Relaxed structures: La2Cu2O5

In La2Cu2O5, one Cu atom in 8 was replaced by Ge, Se or Pb. All runs used one cell of 36 atoms, in which the atoms and the lattice relaxed.

La2Cu2O5 (Pbam), relaxed in N12 (VASP):
{"group": "Pbam", "cell": {"a": 5.423, "b": 10.381, "c": 3.871}, "sites": [["Cu", "4h", 0.2028, 0.3947, 0.5], ["La", "4g", 0.1917, 0.138, 0], ["O", "2b", 0, 0, 0.5], ["O", "4g", 0.2115, 0.3967, 0], ["O", "4h", 0.0841, 0.7109, 0.5]]}

Ge substituting for Cu in La2Cu2O5 (Pbam), 1 in 8, relaxed in r2SCAN (our DFT code):
36
Lattice="-5.4612 0.0162 -3.9251 5.4612 -0.0162 -3.9251 0.0314 -10.5475 0" pbc="T T T"
O 0.059 -10.533 -5.888
Cu -1.595 -9.435 -5.888
O 2.239 -8.091 -5.888
O -0.374 -7.452 -5.888
Ge 1.249 -6.58 -5.888
O 2.71 -5.347 -5.888
Cu -1.144 -4.154 -5.888
O 0.462 -3.11 -5.888
O -2.266 -2.236 -5.888
Cu 1.621 -1.127 -5.888
O 1.088 -6.273 -4.094
La -4.309 -9.228 -3.999
O -1.581 -9.465 -3.915
O 3.88 -9.481 -3.936
La 1.152 -9.245 -3.851
La -1.568 -6.676 -3.922
La 3.893 -6.692 -3.928
O -1.19 -4.179 -3.928
O 4.272 -4.195 -3.922
La -3.793 -3.771 -3.948
La 1.668 -3.787 -3.902
La -1.099 -1.433 -3.921
La 4.362 -1.449 -3.93
O -3.888 -1.091 -3.923
O 1.573 -1.107 -3.927
O -4.373 -6.257 -3.756
O 0.103 -10.544 -1.963
Cu -1.578 -9.393 -1.963
O 2.307 -8.261 -1.963
O -0.436 -7.488 -1.963
Cu 1.166 -6.44 -1.963
O 2.741 -5.316 -1.963
Cu -1.113 -4.152 -1.963
O 0.46 -3.042 -1.963
O -2.277 -2.246 -1.963
Cu 1.636 -1.146 -1.963

Ge substituting for Cu in La2Cu2O5 (Pbam), 1 in 8, relaxed in PBEsol (our DFT code):
36
Lattice="-5.41 0.0115 -3.8955 5.41 -0.0115 -3.8955 0.0225 -10.4518 0" pbc="T T T"
O 0.047 -10.438 -5.843
Cu -1.618 -9.373 -5.843
O 2.208 -8.018 -5.843
O -0.4 -7.405 -5.843
Ge 1.206 -6.496 -5.843
O 2.688 -5.276 -5.843
Cu -1.11 -4.131 -5.843
O 0.465 -3.053 -5.843
O -2.239 -2.243 -5.843
Cu 1.632 -1.097 -5.843
La -4.296 -9.136 -3.967
O 1.073 -6.216 -4.03
O -1.578 -9.386 -3.887
O 3.832 -9.398 -3.904
La -1.582 -6.626 -3.892
La 3.828 -6.638 -3.899
O 4.241 -4.161 -3.895
O -1.169 -4.149 -3.896
La -3.74 -3.728 -3.919
La 1.67 -3.739 -3.872
La -1.072 -1.426 -3.891
La 4.338 -1.438 -3.9
O -3.847 -1.079 -3.894
O 1.563 -1.091 -3.897
La 1.114 -9.147 -3.824
O -4.337 -6.205 -3.761
O 0.086 -10.448 -1.948
Cu -1.602 -9.33 -1.948
O 2.266 -8.17 -1.948
O -0.449 -7.447 -1.948
Cu 1.122 -6.363 -1.948
O 2.712 -5.264 -1.948
Cu -1.076 -4.132 -1.948
O 0.46 -2.989 -1.948
O -2.247 -2.249 -1.948
Cu 1.645 -1.114 -1.948

Ge substituting for Cu in La2Cu2O5 (Pbam), 1 in 8, relaxed in N12 (VASP):
36
Lattice="-5.439 0.0148 -3.9111 5.439 -0.0148 -3.9111 0.029 -10.4355 0" pbc="T T T"
O 0.061 -10.416 -5.867
Cu -1.596 -9.338 -5.867
O 2.183 -8.044 -5.867
O -0.404 -7.32 -5.867
Ge 1.238 -6.511 -5.867
O 2.698 -5.3 -5.867
Cu -1.137 -4.11 -5.867
O 0.508 -3.123 -5.867
O -2.211 -2.17 -5.867
Cu 1.617 -1.123 -5.867
O 1.092 -6.208 -4.078
La -4.306 -9.138 -3.984
O -1.571 -9.367 -3.906
O 3.868 -9.382 -3.917
La -1.573 -6.601 -3.909
La 3.866 -6.616 -3.914
O 4.241 -4.152 -3.907
O -1.198 -4.137 -3.915
La -3.761 -3.733 -3.934
La 1.678 -3.748 -3.888
La -1.085 -1.413 -3.907
La 4.354 -1.428 -3.915
O -3.88 -1.077 -3.909
O 1.559 -1.092 -3.913
La 1.133 -9.152 -3.838
O -4.347 -6.193 -3.744
O 0.087 -10.424 -1.956
Cu -1.576 -9.273 -1.956
O 2.251 -8.213 -1.956
O -0.486 -7.365 -1.956
Cu 1.154 -6.379 -1.956
O 2.73 -5.267 -1.956
Cu -1.107 -4.103 -1.956
O 0.508 -3.052 -1.956
O -2.222 -2.186 -1.956
Cu 1.627 -1.134 -1.956

Ge substituting for Cu in La2Cu2O5 (Pbam), 1 in 8, relaxed in r2SCAN+SOC (our DFT code):
36
Lattice="-5.461 0.0155 -3.9253 5.461 -0.0155 -3.9253 0.0302 -10.5465 0" pbc="T T T"
O 0.06 -10.529 -5.888
Cu -1.596 -9.435 -5.888
O 2.237 -8.09 -5.888
O -0.374 -7.452 -5.888
Ge 1.249 -6.579 -5.888
O 2.71 -5.347 -5.888
Cu -1.145 -4.153 -5.888
O 0.462 -3.11 -5.888
O -2.265 -2.234 -5.888
Cu 1.62 -1.127 -5.888
O 1.087 -6.271 -4.095
La -4.309 -9.229 -3.999
O -1.585 -9.465 -3.915
O 3.876 -9.48 -3.936
La 1.152 -9.244 -3.852
La -1.567 -6.675 -3.922
La 3.894 -6.691 -3.928
O -1.191 -4.178 -3.928
O 4.27 -4.193 -3.923
La -3.793 -3.771 -3.947
La 1.668 -3.787 -3.903
La -1.099 -1.434 -3.92
La 4.362 -1.449 -3.931
O -3.889 -1.092 -3.924
O 1.572 -1.107 -3.927
O -4.374 -6.256 -3.755
O 0.101 -10.543 -1.963
Cu -1.579 -9.392 -1.963
O 2.305 -8.26 -1.963
O -0.436 -7.488 -1.963
Cu 1.166 -6.438 -1.963
O 2.741 -5.316 -1.963
Cu -1.114 -4.152 -1.963
O 0.46 -3.042 -1.963
O -2.277 -2.246 -1.963
Cu 1.635 -1.146 -1.963

Se substituting for Cu in La2Cu2O5 (Pbam), 1 in 8, relaxed in r2SCAN (our DFT code) (doubtful: the cell's symmetry or starting geometry may have kept it from a lower structure):
36
Lattice="-5.4997 -0.0194 -3.8858 5.4997 0.0194 -3.8858 -0.0377 -10.5705 0" pbc="T T T"
O -0.03 -10.566 -5.829
Cu -1.71 -9.524 -5.829
O 2.294 -8.27 -5.829
O -0.422 -7.558 -5.829
Se 0.811 -6.258 -5.829
Cu -1.11 -4.206 -5.829
O 0.448 -2.993 -5.829
O -2.31 -2.297 -5.829
Cu 1.653 -1.093 -5.829
La 3.669 -6.768 -3.973
O -1.618 -9.486 -3.886
O 3.882 -9.467 -3.885
La -4.462 -9.204 -3.912
La 1.038 -9.185 -3.86
O 1.125 -6.456 -3.93
O -1.177 -4.188 -3.882
O 4.323 -4.168 -3.89
La -3.745 -3.727 -3.908
La 1.755 -3.707 -3.864
La -1.031 -1.468 -3.889
La 4.469 -1.449 -3.883
O -3.897 -1.111 -3.891
O 1.603 -1.092 -3.88
La -1.831 -6.787 -3.799
O -4.374 -6.475 -3.842
O -0.006 -10.563 -1.943
Cu -1.683 -9.493 -1.943
O 2.274 -8.299 -1.943
O -0.5 -7.502 -1.943
Cu 1.041 -6.369 -1.943
O -2.638 -5.281 -1.943
O 2.683 -5.285 -1.943
Cu -1.072 -4.18 -1.943
O 0.451 -3.03 -1.943
O -2.286 -2.245 -1.943
Cu 1.67 -1.087 -1.943

Se substituting for Cu in La2Cu2O5 (Pbam), 1 in 8, relaxed in PBEsol (our DFT code) (doubtful: the cell's symmetry or starting geometry may have kept it from a lower structure):
36
Lattice="-5.4314 -0.026 -3.8698 5.4314 0.026 -3.8698 -0.0504 -10.4481 0" pbc="T T T"
O -0.045 -10.437 -5.805
Cu -1.736 -9.432 -5.805
O 2.207 -8.029 -5.805
O -0.443 -7.499 -5.805
Se 0.842 -6.22 -5.805
Cu -1.076 -4.175 -5.805
O 0.453 -2.954 -5.805
O -2.266 -2.289 -5.805
Cu 1.652 -1.062 -5.805
O -1.655 -9.38 -3.859
O 3.776 -9.354 -3.881
La -4.426 -9.101 -3.914
La 3.635 -6.678 -3.942
O 1.109 -6.381 -3.905
O -1.151 -4.155 -3.869
O 4.28 -4.129 -3.87
La -3.701 -3.695 -3.894
La -1.023 -1.447 -3.869
La 4.409 -1.421 -3.871
O -3.843 -1.106 -3.874
O 1.588 -1.08 -3.865
La 1.006 -9.075 -3.825
La -1.796 -6.704 -3.797
O -4.323 -6.407 -3.835
La 1.731 -3.669 -3.845
O -0.008 -10.437 -1.935
Cu -1.733 -9.378 -1.935
O 2.221 -8.171 -1.935
O -0.507 -7.467 -1.935
Cu 1.007 -6.291 -1.935
O -2.635 -5.236 -1.935
O 2.658 -5.216 -1.935
Cu -1.04 -4.152 -1.935
O 0.454 -2.973 -1.935
O -2.249 -2.249 -1.935
Cu 1.67 -1.065 -1.935

Se substituting for Cu in La2Cu2O5 (Pbam), 1 in 8, relaxed in N12 (VASP) (doubtful: this method may have relaxed the cell to another structure than the given one):
36
Lattice="-5.4459 -0.0179 -3.9042 5.4459 0.0179 -3.9042 -0.035 -10.4272 0" pbc="T T T"
O -0.01 -10.391 -5.856
Cu -1.707 -9.391 -5.856
O 2.062 -7.757 -5.856
O -0.469 -7.426 -5.856
Se 0.951 -6.325 -5.856
O -2.728 -5.239 -5.856
Cu -1.101 -4.129 -5.856
O 0.516 -3.058 -5.856
O -2.202 -2.204 -5.856
Cu 1.644 -1.073 -5.856
O 3.721 -9.349 -3.95
La -4.4 -9.12 -4.002
La 3.7 -6.627 -3.972
O -1.725 -9.366 -3.858
O -4.332 -6.374 -3.872
O 1.114 -6.356 -3.937
O -1.148 -4.149 -3.915
O 4.298 -4.131 -3.894
La -3.735 -3.719 -3.923
La 1.711 -3.701 -3.885
La -1.055 -1.423 -3.9
La 4.391 -1.405 -3.908
O -3.876 -1.125 -3.903
O 1.569 -1.107 -3.905
La 1.046 -9.102 -3.806
La -1.745 -6.645 -3.836
O 0.08 -10.416 -1.952
Cu -1.719 -9.352 -1.952
O 2.197 -8.204 -1.952
O -0.557 -7.462 -1.952
Cu 1.053 -6.339 -1.952
O -2.62 -5.227 -1.952
Cu -1.041 -4.122 -1.952
O 0.523 -3.042 -1.952
O -2.196 -2.172 -1.952
Cu 1.677 -1.108 -1.952

Se substituting for Cu in La2Cu2O5 (Pbam), 1 in 8, relaxed in r2SCAN+SOC (our DFT code) (doubtful: the cell's symmetry or starting geometry may have kept it from a lower structure):
36
Lattice="-5.5 -0.0192 -3.8853 5.5 0.0192 -3.8853 -0.0372 -10.57 0" pbc="T T T"
O -0.029 -10.566 -5.828
Cu -1.71 -9.524 -5.828
O 2.294 -8.273 -5.828
O -0.424 -7.557 -5.828
Se 0.81 -6.257 -5.828
Cu -1.11 -4.205 -5.828
O 0.449 -2.993 -5.828
O -2.309 -2.296 -5.828
Cu 1.654 -1.093 -5.828
La 3.668 -6.768 -3.972
O -1.615 -9.485 -3.886
O 3.885 -9.466 -3.885
La -4.463 -9.204 -3.911
La 1.037 -9.185 -3.859
O 1.125 -6.456 -3.929
O -1.177 -4.187 -3.882
O 4.323 -4.168 -3.889
La -3.744 -3.726 -3.907
La 1.756 -3.707 -3.863
La -1.03 -1.468 -3.888
La 4.47 -1.449 -3.882
O -3.897 -1.111 -3.891
O 1.603 -1.092 -3.88
La -1.832 -6.787 -3.798
O -4.375 -6.475 -3.842
O -0.006 -10.563 -1.943
Cu -1.682 -9.493 -1.943
O 2.274 -8.299 -1.943
O -0.5 -7.502 -1.943
Cu 1.04 -6.369 -1.943
O -2.637 -5.28 -1.943
O 2.682 -5.284 -1.943
Cu -1.072 -4.18 -1.943
O 0.451 -3.03 -1.943
O -2.285 -2.244 -1.943
Cu 1.671 -1.087 -1.943

Pb substituting for Cu in La2Cu2O5 (Pbam), 1 in 8, relaxed in r2SCAN (our DFT code):
36
Lattice="-5.6294 -0.0889 -3.8801 5.6294 0.0889 -3.8801 -0.1695 -10.5759 0" pbc="T T T"
Cu -1.848 -9.576 -5.82
O 2.237 -8.239 -5.82
O -0.682 -7.725 -5.82
Pb 0.604 -5.965 -5.82
Cu -1.235 -4.096 -5.82
O 0.433 -2.929 -5.82
O -2.422 -2.328 -5.82
Cu 1.658 -1.065 -5.82
O -0.009 -0.022 -5.82
La 3.622 -6.82 -3.955
O -4.401 -6.598 -3.981
O -1.776 -9.551 -3.863
O 3.854 -9.462 -3.897
La -4.757 -9.21 -3.885
La 0.873 -9.121 -3.876
O -1.283 -4.156 -3.863
O 4.347 -4.067 -3.897
La -3.759 -3.709 -3.921
La -1.004 -1.485 -3.866
La 4.625 -1.396 -3.894
O -4.033 -1.157 -3.898
O 1.597 -1.068 -3.862
La -2.008 -6.909 -3.805
O 1.229 -6.509 -3.779
La 1.87 -3.62 -3.839
Cu -1.85 -9.531 -1.94
O 2.16 -8.491 -1.94
O -0.563 -7.545 -1.94
Cu 1.065 -6.398 -1.94
O -2.729 -5.282 -1.94
O 2.73 -5.231 -1.94
Cu -1.132 -4.206 -1.94
O 0.409 -3.059 -1.94
O -2.36 -2.195 -1.94
Cu 1.674 -1.043 -1.94
O -0.018 -0.024 -1.94

Pb substituting for Cu in La2Cu2O5 (Pbam), 1 in 8, relaxed in PBEsol (our DFT code):
36
Lattice="-5.5762 -0.0837 -3.8662 5.5762 0.0837 -3.8662 -0.16 -10.4517 0" pbc="T T T"
Cu -1.845 -9.471 -5.799
O 2.198 -8.114 -5.799
O -0.689 -7.648 -5.799
Pb 0.611 -5.901 -5.799
O -2.867 -5.253 -5.799
Cu -1.21 -4.052 -5.799
O 0.451 -2.907 -5.799
O -2.374 -2.312 -5.799
Cu 1.659 -1.051 -5.799
O -0.012 -0.028 -5.799
O -4.366 -6.498 -3.972
O 3.821 -9.354 -3.884
La -4.711 -9.103 -3.874
La 0.866 -9.019 -3.859
La 3.596 -6.737 -3.937
O -1.261 -4.128 -3.85
O 4.316 -4.045 -3.882
La -3.717 -3.667 -3.912
La 4.586 -1.38 -3.885
O -3.991 -1.138 -3.883
O -1.756 -9.438 -3.848
La -1.981 -6.821 -3.795
O 1.211 -6.415 -3.76
La 1.859 -3.583 -3.821
La -0.99 -1.463 -3.847
O 1.585 -1.054 -3.849
Cu -1.85 -9.418 -1.933
O 2.132 -8.363 -1.933
O -0.564 -7.469 -1.933
Cu 1.04 -6.31 -1.933
O -2.707 -5.219 -1.933
Cu -1.101 -4.168 -1.933
O 0.421 -3.007 -1.933
O -2.321 -2.189 -1.933
Cu 1.682 -1.021 -1.933
O -0.018 -0.019 -1.933

Pb substituting for Cu in La2Cu2O5 (Pbam), 1 in 8, relaxed in N12 (VASP):
36
Lattice="-5.6432 -0.0815 -3.8702 5.6432 0.0815 -3.8702 -0.1591 -10.3772 0" pbc="T T T"
Cu -1.849 -9.389 -5.805
O 2.191 -8.102 -5.805
O -0.737 -7.541 -5.805
Pb 0.639 -5.86 -5.805
O -2.898 -5.224 -5.805
Cu -1.231 -4.031 -5.805
O 0.512 -2.979 -5.805
O -2.365 -2.254 -5.805
Cu 1.674 -1.053 -5.805
O -0.008 -0.035 -5.805
O -4.409 -6.423 -3.967
O -1.738 -9.373 -3.851
O 3.905 -9.292 -3.889
La -4.782 -9.037 -3.883
La 0.861 -8.955 -3.858
La 3.624 -6.687 -3.944
O -1.299 -4.134 -3.855
O 4.345 -4.052 -3.886
La -3.738 -3.627 -3.93
La 4.664 -1.373 -3.896
O -4.064 -1.123 -3.884
O 1.579 -1.042 -3.857
La -2.02 -6.768 -3.796
O 1.234 -6.342 -3.773
La 1.905 -3.546 -3.811
La -0.979 -1.455 -3.845
Cu -1.859 -9.348 -1.935
O 2.119 -8.363 -1.935
O -0.607 -7.341 -1.935
Cu 1.062 -6.26 -1.935
O -2.782 -5.165 -1.935
Cu -1.135 -4.142 -1.935
O 0.453 -3.037 -1.935
O -2.302 -2.106 -1.935
Cu 1.7 -1.015 -1.935
O -0.014 -0.017 -1.935

Pb substituting for Cu in La2Cu2O5 (Pbam), 1 in 8, relaxed in r2SCAN+SOC (our DFT code):
36
Lattice="-5.6286 -0.0865 -3.877 5.6286 0.0865 -3.877 -0.1649 -10.5823 0" pbc="T T T"
Cu -1.844 -9.581 -5.815
O 2.244 -8.255 -5.815
O -0.672 -7.729 -5.815
Pb 0.596 -5.967 -5.815
Cu -1.232 -4.097 -5.815
O 0.429 -2.918 -5.815
O -2.422 -2.332 -5.815
Cu 1.66 -1.065 -5.815
O -0.007 -0.02 -5.815
La 3.622 -6.826 -3.954
O -4.398 -6.604 -3.973
O -1.768 -9.556 -3.862
O 3.861 -9.469 -3.892
La -4.752 -9.214 -3.881
La 0.877 -9.127 -3.873
O -1.283 -4.154 -3.859
O 4.346 -4.067 -3.895
La -3.759 -3.712 -3.915
La -1.002 -1.487 -3.864
La 4.627 -1.401 -3.89
O -4.03 -1.156 -3.895
O 1.599 -1.069 -3.859
La -2.006 -6.912 -3.8
O 1.231 -6.518 -3.781
La 1.869 -3.626 -3.839
Cu -1.844 -9.539 -1.938
O 2.168 -8.491 -1.938
O -0.56 -7.55 -1.938
Cu 1.064 -6.402 -1.938
O -2.724 -5.286 -1.938
O 2.727 -5.236 -1.938
Cu -1.13 -4.207 -1.938
O 0.41 -3.059 -1.938
O -2.36 -2.199 -1.938
Cu 1.676 -1.046 -1.938
O -0.017 -0.024 -1.938

Pb substituting for Cu in La2Cu2O5 (Pbam), 1 in 8, relaxed in HSE06 (our DFT code):
36
Lattice="-5.7969 -0.0846 -3.8242 5.7969 0.0846 -3.8242 -0.1675 -10.5063 0" pbc="T T T"
Cu -1.889 -9.534 -5.736
O 2.31 -8.229 -5.736
O -0.756 -7.577 -5.736
Pb 0.588 -5.863 -5.736
Cu -1.282 -4.069 -5.736
O 0.591 -2.93 -5.736
O -2.437 -2.293 -5.736
Cu 1.744 -1.014 -5.736
O -0.016 -0.001 -5.736
La 3.64 -6.817 -3.881
O -4.551 -6.58 -3.92
O -1.737 -9.497 -3.811
O 4.06 -9.412 -3.838
La -4.988 -9.121 -3.83
La 0.809 -9.036 -3.819
La -2.157 -6.902 -3.768
O -1.367 -4.182 -3.806
O 4.43 -4.097 -3.842
La -3.774 -3.607 -3.847
La 2.022 -3.522 -3.801
La -0.909 -1.519 -3.802
La 4.888 -1.435 -3.846
O -4.195 -1.11 -3.848
O 1.602 -1.025 -3.8
O 1.246 -6.495 -3.729
Cu -1.902 -9.51 -1.912
O 2.21 -8.53 -1.912
O -0.556 -7.393 -1.912
Cu 1.076 -6.366 -1.912
O 2.674 -5.316 -1.912
O -2.838 -5.209 -1.912
Cu -1.19 -4.206 -1.912
O 0.414 -3.111 -1.912
O -2.341 -2.1 -1.912
Cu 1.757 -0.985 -1.912
O -0.022 -0.012 -1.912
